Ti3AuN (P63/mmc)

The starting structure is a calculated one from the Alexandria database (agm003109114).

Method
Our DFT code relaxed the cell in r2SCAN, with our DFT code's soft PAW datasets, plane waves to 500 eV, Gaussian smearing of 0.1 eV. A copy was also relaxed with PBEsol (our DFT code).

Computing times, on virtual CPUs of a shared AMD EPYC server
Method | k-points | One run
r2SCAN (our DFT code) | 6×6×6 | 38 s on 1 CPU
PBEsol (our DFT code) | 6×6×6 | 17 s on 1 CPU
SCAN+rVV10 (VASP) | 6×6×6 | not given
MS2 (VASP) | 6×6×6 | not given
HSE06 (our DFT code) | 6×6×6 | 45 s on 6 CPUs
PBEsol+DMFT (w2dynamics) | 8×8×8 | not given
One run is the wall time to compute the 10-atom cell from scratch, at fixed geometry with those k-points, plus any analysis of its bands, orbitals and charges, which differs between methods. DMFT's k-points and times are for primitive cells, which can have fewer atoms, and one run covers its bands and all the iterations of its loop.

The resistivity is only the part that phonons cause in a perfect, ordered crystal, by the Boltzmann equation with harmonic phonons and no thermal expansion. In tests, half of 74 compounds measured 1.1 to 2 times r2SCAN's value, or 1.2 to 2.1 times PBEsol's, in part from their defects. A quarter measured more, carbides often several times as much, and a few about a third less than was computed. Spin-orbit coupling is left out, and can matter with Au: in tests with Ta, W, Re, Ir and Pt, leaving it out put the resistivity 4 to 36% low. With a mean free path under about 3 nm a real metal's resistivity begins to saturate. That is left out, and may be why PBEsol puts titanium's and vanadium's about 25% high. Vanadium's is 60% high in r2SCAN, which makes its coupling too strong. The mean over directions is the inverse of the mean conductivity, and is near a polycrystal's value.

Structure
The crystal is hexagonal (P63/mmc). Its primitive cell in extended XYZ format, in Å:
10
Lattice="5.715 0 0 -2.8575 4.9493 0 0 0 4.9506" pbc="T T T"
N 0 0 0
N 0 0 2.475
Ti 2.857 3.305 1.238
Ti 0 1.644 3.713
Ti -1.434 4.127 3.713
Ti 4.291 0.822 1.238
Ti 1.424 0.822 1.238
Ti 1.434 4.127 3.713
Au 0 3.3 1.238
Au 2.857 1.65 3.713

Properties
Formation energy (eV/atom): r2SCAN gives −1.045, PBEsol gives −1.048
Volume per atom (Å³): r2SCAN gives 14.00, PBEsol gives 13.71
Resistivity from phonons at 300 K (mean over directions), in μΩ cm: r2SCAN gives 64.8, PBEsol gives 54.7
Bulk modulus (GPa): PBEsol gives 171

It has no band gap in r2SCAN, and the states at the Fermi level are mainly Ti d. It has none in HSE06 either. Dynamical mean-field theory (PBEsol+DMFT in w2dynamics; U = 4.6 eV and J = 0.57 eV on Ti d; a static U of 6 eV on N p) describes the paramagnet at 600 K. Such results depend on U and J, and some true Mott insulators stay metals. The paramagnet is a Fermi liquid. It has a mass enhancement of 1.3 and no large unscreened d moment.

Stability
At 0 K, r2SCAN finds no imaginary vibration in a supercell of 80 atoms.